Crystal record: W2Re2SeTe7 (Pm)

This crystal was modelled from W2Mo2SeTe7 (Pm; itself made from MoTe2 by substitution) by replacing Mo by Re.

Method
Structure relaxed by rev-vdW-DF2 in the program VASP.

Computing times, on virtual CPUs of a shared server
Method | k-points | One run
rev-vdW-DF2 (VASP) | 5×9×3 | not given
rSCAN (GPAW) | 5×9×3 | 6.6 min on 8 CPUs
One run is the wall time to compute the 12-atom cell from scratch, at fixed geometry with those k-points, plus any analysis of its bands, orbitals and charges, which differs between methods.

A machine-learned potential finds that this structure, once disturbed, distorts and gains at least 21 meV per atom. The density of states is a broadened average over interpolated bands, and can be 20% or more from the value at the Fermi level itself.

Structure
The crystal is monoclinic (Pm). Its primitive cell in extended XYZ format, in Å:
12
Lattice="6.2673 0 0.0707 0 3.4372 0 -1.1295 0 14.0474" pbc="T T T"
Se 2.812 1.719 5.144
Re 3.465 0 6.915
Re 4.233 1.719 14.078
Te 1.832 0 9.043
Te 3.831 0 1.58
Te 1.852 1.719 12.642
Te 0.695 1.719 2.116
Te 4.938 0 12.092
Te -0.381 0 5.438
Te 4.97 1.719 8.48
W 1.186 1.719 7.042
W 1.395 0 0.138

Properties
Formation energy (eV/atom): rev-vdW-DF2 gives −0.064
Volume per atom (Å³): rev-vdW-DF2 gives 25.24
Density of states within 0.4 eV of E_F (states/eV per atom): rev-vdW-DF2 gives 0.41

It has no band gap in rev-vdW-DF2, and the states at the Fermi level are mainly Re d and Te p.